Relaxed structures: NbMo3C2N2

Biaxial strain was applied to NbMo3C2N2 in the (010) plane. Positive strain is tensile. Indices refer to the conventional cell of the ordered crystal (Pm). On the hexagonal axes of the simpler crystal in which Nb and Mo aren't told apart, (010) is of the type {11-20}. The atoms and the rest of the lattice relaxed, so that the only stress is the imposed one.

NbMo3C2N2 (Pm), relaxed in LDA (VASP):
{"group": "Pm", "cell": {"a": 4.968, "b": 2.872, "c": 5.674, "beta": 90.01}, "sites": [["C", "1a", 0.3294, 0, 0.2455], ["C", "1b", 0.837, 0.5, 0.2466], ["Mo", "1a", 0.0003, 0, 0.4972], ["Mo", "1a", 0.9999, 0, 0.001], ["Mo", "1b", 0.5007, 0.5, 0.0032], ["N", "1a", 0.6686, 0, 0.7534], ["N", "1b", 0.1643, 0.5, 0.7508], ["Nb", "1b", 0.4998, 0.5, 0.5024]]}

NbMo3C2N2 (Pm), relaxed in BLYP (SIESTA):
{"group": "Pm", "cell": {"a": 5.127, "b": 2.964, "c": 5.797, "beta": 90.02}, "sites": [["C", "1a", 0.3297, 0, 0.2458], ["C", "1b", 0.8367, 0.5, 0.2464], ["Mo", "1a", 0.0006, 0, 0.4959], ["Mo", "1a", 0.9996, 0, 0.002], ["Mo", "1b", 0.5014, 0.5, 0.0052], ["N", "1a", 0.6678, 0, 0.7525], ["N", "1b", 0.1646, 0.5, 0.75], ["Nb", "1b", 0.4996, 0.5, 0.5022]]}

NbMo3C2N2 (Pm), -0.8% biaxial strain in the (010) plane, relaxed in r2SCAN (VASP):
{"group": "Pm", "cell": {"a": 4.99, "b": 2.925, "c": 5.677, "beta": 90.02}, "sites": [["C", "1a", 0.3313, 0, 0.2458], ["C", "1b", 0.8385, 0.5, 0.2464], ["Mo", "1a", 0.0003, 0, 0.4962], ["Mo", "1a", 0.9996, 0, 0.0019], ["Mo", "1b", 0.5009, 0.5, 0.0044], ["N", "1a", 0.6666, 0, 0.7529], ["N", "1b", 0.1631, 0.5, 0.7506], ["Nb", "1b", 0.4998, 0.5, 0.5018]]}

NbMo3C2N2 (Pm), -0.8% biaxial strain in the (010) plane, relaxed in LDA (VASP):
{"group": "Pm", "cell": {"a": 4.928, "b": 2.887, "c": 5.629, "beta": 90.01}, "sites": [["C", "1a", 0.3312, 0, 0.2456], ["C", "1b", 0.8387, 0.5, 0.2466], ["Mo", "1a", 0.0001, 0, 0.4974], ["Mo", "1a", 0.9999, 0, 0.001], ["Mo", "1b", 0.5006, 0.5, 0.0029], ["N", "1a", 0.6671, 0, 0.7532], ["N", "1b", 0.1627, 0.5, 0.751], ["Nb", "1b", 0.4998, 0.5, 0.5023]]}

NbMo3C2N2 (Pm), -0.8% biaxial strain in the (010) plane, relaxed in BLYP (SIESTA):
{"group": "Pm", "cell": {"a": 5.087, "b": 2.979, "c": 5.75, "beta": 90.01}, "sites": [["C", "1a", 0.3313, 0, 0.2459], ["C", "1b", 0.8381, 0.5, 0.2465], ["Mo", "1a", 0.0003, 0, 0.4962], ["Mo", "1a", 0.9997, 0, 0.002], ["Mo", "1b", 0.5008, 0.5, 0.0048], ["N", "1a", 0.6667, 0, 0.7524], ["N", "1b", 0.1633, 0.5, 0.7502], ["Nb", "1b", 0.4997, 0.5, 0.502]]}

NbMo3C2N2 (Pm), -1.6% biaxial strain in the (010) plane, relaxed in r2SCAN (VASP):
{"group": "Pm", "cell": {"a": 4.95, "b": 2.942, "c": 5.632, "beta": 90.02}, "sites": [["C", "1a", 0.3333, 0, 0.2459], ["C", "1b", 0.8403, 0.5, 0.2464], ["Mo", "1a", 0, 0, 0.4966], ["Mo", "1a", 0.9996, 0, 0.0019], ["Mo", "1b", 0.5006, 0.5, 0.0041], ["N", "1a", 0.665, 0, 0.7527], ["N", "1b", 0.1614, 0.5, 0.7506], ["Nb", "1b", 0.4998, 0.5, 0.5018]]}

NbMo3C2N2 (Pm), -1.6% biaxial strain in the (010) plane, relaxed in LDA (VASP):
{"group": "Pm", "cell": {"a": 4.888, "b": 2.904, "c": 5.583, "beta": 90.01}, "sites": [["C", "1a", 0.3332, 0, 0.2458], ["C", "1b", 0.8406, 0.5, 0.2466], ["Mo", "1a", 0.9999, 0, 0.0009], ["Mo", "1a", 0, 0, 0.4977], ["Mo", "1b", 0.5004, 0.5, 0.0028], ["N", "1a", 0.6653, 0, 0.7531], ["N", "1b", 0.1609, 0.5, 0.7509], ["Nb", "1b", 0.4998, 0.5, 0.5023]]}

NbMo3C2N2 (Pm), -1.6% biaxial strain in the (010) plane, relaxed in BLYP (SIESTA):
{"group": "Pm", "cell": {"a": 5.046, "b": 2.996, "c": 5.703, "beta": 90.01}, "sites": [["C", "1a", 0.333, 0, 0.2461], ["C", "1b", 0.8398, 0.5, 0.2466], ["Mo", "1a", 0.0002, 0, 0.4965], ["Mo", "1a", 0.9996, 0, 0.002], ["Mo", "1b", 0.5006, 0.5, 0.0045], ["N", "1a", 0.6653, 0, 0.7522], ["N", "1b", 0.1618, 0.5, 0.7503], ["Nb", "1b", 0.4997, 0.5, 0.5019]]}

NbMo3C2N2 (Pm), -2.4% biaxial strain in the (010) plane, relaxed in r2SCAN (VASP):
{"group": "Pm", "cell": {"a": 4.91, "b": 2.962, "c": 5.586, "beta": 90.02}, "sites": [["C", "1a", 0.3357, 0, 0.246], ["C", "1b", 0.8426, 0.5, 0.2465], ["Mo", "1a", 0.9995, 0, 0.002], ["Mo", "1a", 0.9998, 0, 0.4969], ["Mo", "1b", 0.5003, 0.5, 0.004], ["N", "1a", 0.663, 0, 0.7524], ["N", "1b", 0.1594, 0.5, 0.7506], ["Nb", "1b", 0.4998, 0.5, 0.5017]]}

NbMo3C2N2 (Pm), -2.4% biaxial strain in the (010) plane, relaxed in LDA (VASP):
{"group": "Pm", "cell": {"a": 4.849, "b": 2.923, "c": 5.538, "beta": 90.01}, "sites": [["C", "1a", 0.3355, 0, 0.2458], ["C", "1b", 0.8427, 0.5, 0.2467], ["Mo", "1a", 0.9998, 0, 0.001], ["Mo", "1a", 0.9999, 0, 0.4979], ["Mo", "1b", 0.5002, 0.5, 0.0026], ["N", "1a", 0.6633, 0, 0.7529], ["N", "1b", 0.1589, 0.5, 0.751], ["Nb", "1b", 0.4997, 0.5, 0.5022]]}

NbMo3C2N2 (Pm), -2.4% biaxial strain in the (010) plane, relaxed in BLYP (SIESTA):
{"group": "Pm", "cell": {"a": 5.005, "b": 3.016, "c": 5.657, "beta": 90.01}, "sites": [["C", "1a", 0.3352, 0, 0.2462], ["C", "1b", 0.8419, 0.5, 0.2466], ["Mo", "1a", 0.9996, 0, 0.002], ["Mo", "1a", 0.9998, 0, 0.4969], ["Mo", "1b", 0.5001, 0.5, 0.0043], ["N", "1a", 0.6636, 0, 0.752], ["N", "1b", 0.16, 0.5, 0.7503], ["Nb", "1b", 0.4998, 0.5, 0.5018]]}

NbMo3C2N2 (Pm), -2.4% biaxial strain in the (010) plane, other dimensions held, relaxed in r2SCAN (VASP):
{"group": "Pm", "cell": {"a": 4.91, "b": 2.909, "c": 5.586, "beta": 90.02}, "sites": [["C", "1a", 0.3331, 0, 0.246], ["C", "1b", 0.8401, 0.5, 0.2466], ["Mo", "1a", 0, 0, 0.4968], ["Mo", "1a", 0.9997, 0, 0.0016], ["Mo", "1b", 0.5005, 0.5, 0.0037], ["N", "1a", 0.6653, 0, 0.7529], ["N", "1b", 0.1614, 0.5, 0.7508], ["Nb", "1b", 0.4999, 0.5, 0.5016]]}

NbMo3C2N2 (Pm), -2.4% biaxial strain in the (010) plane, other dimensions held, relaxed in LDA (VASP):
{"group": "Pm", "cell": {"a": 4.849, "b": 2.872, "c": 5.538, "beta": 90.01}, "sites": [["C", "1a", 0.3329, 0, 0.2459], ["C", "1b", 0.8403, 0.5, 0.2468], ["Mo", "1a", 0, 0, 0.4979], ["Mo", "1a", 0.9999, 0, 0.0007], ["Mo", "1b", 0.5003, 0.5, 0.0024], ["N", "1a", 0.6656, 0, 0.7532], ["N", "1b", 0.1611, 0.5, 0.751], ["Nb", "1b", 0.4999, 0.5, 0.5021]]}

NbMo3C2N2 (Pm), -2.4% biaxial strain in the (010) plane, other dimensions held, relaxed in BLYP (SIESTA):
{"group": "Pm", "cell": {"a": 5.005, "b": 2.965, "c": 5.657, "beta": 90.01}, "sites": [["C", "1a", 0.3329, 0, 0.2461], ["C", "1b", 0.8397, 0.5, 0.2467], ["Mo", "1a", 0, 0, 0.4969], ["Mo", "1a", 0.9998, 0, 0.0017], ["Mo", "1b", 0.5005, 0.5, 0.0039], ["N", "1a", 0.6654, 0, 0.7525], ["N", "1b", 0.1618, 0.5, 0.7505], ["Nb", "1b", 0.4998, 0.5, 0.5017]]}
